Crystal record: InGa3ScAlN6 (R3)

InGa3ScAlN6 was derived from InGa3Al2N6 (R3; itself made from GaAlN2 by substitution) by replacing 50% of the Al by Sc in an ordered pattern.

How was it computed?
r2SCAN: meta-GGA DFT (VASP), gave the structure
HSE06: hybrid DFT (VASP), at the r2SCAN geometry
PBEsol: plane-wave DFT (VASP), relaxed for itself

Computing times, on virtual CPUs of a shared Intel Xeon server
Method | k-points | One run
r2SCAN (VASP) | 6×6×6 | 2.7 min on 4 CPUs
PBEsol (VASP) | 6×6×6 | 4.6 min on 1 CPU
LAK (VASP) | 6×6×6 | 7.6 min on 2 CPUs
HSE06 (VASP) | 3×3×3 | 5.4 min on 8 CPUs
One run is the wall time to compute the 12-atom cell from scratch, at fixed geometry with those k-points, plus any analysis of its bands, orbitals and charges, which differs between methods.

Where are the atoms?
{"space_group": "R3 (No. 146, hexagonal axes)", "abc_angstrom": [5.721, 5.721, 15.681], "angles": [90, 90, 120], "sites": [["N", "9b", 0.3603, 0.0331, 0.2916], ["N", "3a", 0, 0, 0.79], ["N", "3a", 0, 0, 0.4773], ["N", "3a", 0, 0, 0.1243], ["Sc", "3a", 0, 0, 0.6544], ["Al", "3a", 0, 0, 0.0004], ["Ga", "9b", 0.3379, 0.0155, 0.1677], ["In", "3a", 0, 0, 0.3392]]}

Sc has 4 N at 2.08 to 2.13 Å; Al has 4 N at 1.86 to 1.94 Å; In has 4 N at 2.11 to 2.17 Å.

What does the calculation predict?
Property | r2SCAN | HSE06 | PBEsol
Band gap (eV) | 2.21 | 3.00 | 1.82
Formation energy (eV/atom) | n/a | n/a | −0.815
Volume per atom (Å³) | 12.35 | n/a | 12.27
Harmonic-mean electron mass (m_e) | 0.212 | n/a | 0.200
Harmonic-mean hole mass (m_e) | 0.57 | n/a | 0.55

In r2SCAN the gap is direct; the valence edge is mainly N p; the conduction edge is mainly N s and Ga s.

What is known of its stability?
At 0 K, the machine-learned potential PET-OMat-S finds no imaginary vibration at the zone centre.